Monoclinic ErTbTi2Fe22 from first principles

The starting structure is Materials Project mp-1217752.

Method
VASP relaxed the atoms and the lattice in PBE, with PBE PAW potentials (Ti_pv, Fe_pv, Tb_3, Er_3), a 520 eV cutoff, Gaussian smearing of 0.1 eV and 6×6×2 k-points along the computed cell's own vectors. The spins are collinear and spin–orbit coupling is left out, so no moment has an orbital part. An atom's moment is the part within a sphere round it, so the atoms' moments needn't add up to the cell's. In a test, such moments on V to Ni lay typically 0.2 to 0.4 μB from measured ordered moments.

Computing times, on virtual CPUs of a shared server
Method | k-points | Work | Runs | Total CPU time
PBE (VASP) | 6×6×2 | 1 cell of 26 atoms, relaxed | 3 | 11 h
A total includes any relaxation, mostly from another method's geometry, and further runs for band edges, spin states, other properties or references, whose cells and meshes can differ.

The 4f electrons of Tb are frozen in the core, as in Tb³⁺, so no computed moment includes theirs. By Hund's rules the free ion has 9 μB, from spin and orbit together, and a crystal's field can lower that. The 4f electrons of Er are frozen in the core, as in Er³⁺, so no computed moment includes theirs. By Hund's rules the free ion has 9 μB, from spin and orbit together, and a crystal's field can lower that. The PBE formation energy is against the pure elements, each relaxed by the same method, and has no fitted corrections. In a test on known compounds, such values lay typically 0.05 eV per atom from measured enthalpies, and over 0.18 in one case of ten. It doesn't show whether the crystal is stable against other compounds.

Structure
The crystal is monoclinic (Cm). Its 26-atom cell in extended XYZ format, in Å:
26
Lattice="5.9781 -2.355 -0.0251 5.9781 2.355 -0.0251 -0.0701 0 11.9545" pbc="T T T"
Ti 8.159 0 3.721
Ti 2.165 0 9.744
Fe 7.238 0 1.233
Fe 1.267 0 7.277
Fe 10.623 0 4.622
Fe 4.65 0 10.666
Fe 1.332 0 4.603
Fe 7.283 0 10.566
Fe 4.576 0 1.368
Fe 10.524 0 7.329
Fe 5.941 -1.182 2.96
Fe 5.92 1.176 8.954
Fe 5.941 1.182 2.96
Fe 5.92 -1.176 8.954
Fe 8.964 -1.174 -0.023
Fe 2.949 -1.175 5.975
Fe 8.964 1.174 -0.023
Fe 2.949 1.175 5.975
Fe 3.817 0 3.828
Fe 9.781 0 9.8
Fe 2.1 0 2.11
Fe 8.065 0 8.08
Fe 9.823 0 2.066
Fe 3.823 0 8.081
Tb 5.909 0 5.986
Er 11.92 0 -0.014

Spin moments in μB, without the 4f electrons of Tb and Er, in the same order of atoms:
PBE: −0.83 −0.82 2.27 2.25 2.25 2.27 2.00 1.97 2.18 2.22 1.78 1.78 1.78 1.78 1.79 1.78 1.79 1.78 2.47 2.47 2.47 2.47 2.15 2.16 −0.42 −0.47

Results
Property | Method and value
Net spin moment of the 26-atom cell, without the 4f electrons of Tb and Er | PBE gives 42.15 μB
Formation energy | PBE gives −0.081 eV/atom
Volume | PBE gives 12.95 Å³ per atom

In PBE the state given has antiparallel spins that don't cancel, and no gap or one of under 0.1 eV. Its spins started with sizes of 3 μB on Fe. The crystal was relaxed from a start with parallel spins. No other order was tried, so the true one is left open. The relaxation kept the symmetry of the atoms and their starting spins. Any distortions of under 0.02 Å were then averaged out.